Relaxed structures: Nb2O5

In Nb2O5, one Nb atom in 8 was replaced by Sn, Hf or W. All runs used one cell of 28 atoms, in which the atoms and the lattice relaxed.

W substituting for Nb in Nb2O5 (Pbam), 1 in 8, relaxed in r2SCAN:
28
Lattice="-0.0263 -3.5557 -5.5628 0.0263 -3.5557 5.5628 -12.2295 0 -0.0551" pbc="T T T"
O -7.572 -3.556 -4.307
O -1.513 -3.501 -4.129
O -8.895 -5.334 -2.159
O -8.883 -1.778 -2.165
Nb -4.45 -5.334 -2.008
Nb -4.391 -1.778 -2.013
O -10.811 -3.557 -1.504
O -4.62 -3.553 -1.303
Nb -10.493 -5.334 -0.85
Nb -10.508 -1.778 -0.841
O -2.724 -5.334 -0.654
O -2.723 -1.778 -0.695
O -0.05 -5.334 0.026
O -12.213 -1.778 0.019
O -9.473 -5.334 0.633
O -9.454 -1.778 0.628
W -1.737 -5.334 0.785
Nb -1.747 -1.778 0.796
O -7.545 -3.555 1.256
O -1.487 -3.61 1.434
Nb -7.836 -5.334 1.925
Nb -7.869 -1.778 1.909
O -3.306 -5.334 2.077
O -3.326 -1.778 2.131
O -6.076 -5.334 2.741
O -6.105 -1.778 2.74
O -10.784 -3.555 4.058
O -4.594 -3.559 4.26

W substituting for Nb in Nb2O5 (Pbam), 1 in 8, relaxed in PBEsol:
28
Lattice="-0.0251 -3.5588 -5.6707 0.0251 -3.5588 5.6707 -12.0362 0 -0.0546" pbc="T T T"
O -7.421 -3.559 -4.384
O -1.459 -3.508 -4.208
O -8.822 -5.338 -2.297
O -8.816 -1.779 -2.305
Nb -4.374 -5.338 -2.015
Nb -4.322 -1.779 -2.017
O -10.67 -3.56 -1.528
O -4.575 -3.557 -1.331
Nb -10.326 -5.338 -0.902
Nb -10.338 -1.779 -0.892
O -2.757 -5.338 -0.565
O -2.753 -1.779 -0.608
O -0.05 -5.338 0.021
O -12.02 -1.779 0.013
O -9.257 -5.338 0.547
O -9.235 -1.779 0.541
W -1.711 -5.338 0.838
Nb -1.718 -1.779 0.846
O -7.395 -3.559 1.287
O -1.434 -3.609 1.463
Nb -7.714 -5.338 1.93
Nb -7.74 -1.779 1.914
O -3.191 -5.338 2.213
O -3.199 -1.779 2.272
O -5.985 -5.338 2.802
O -6.004 -1.779 2.787
O -10.645 -3.557 4.143
O -4.55 -3.561 4.34
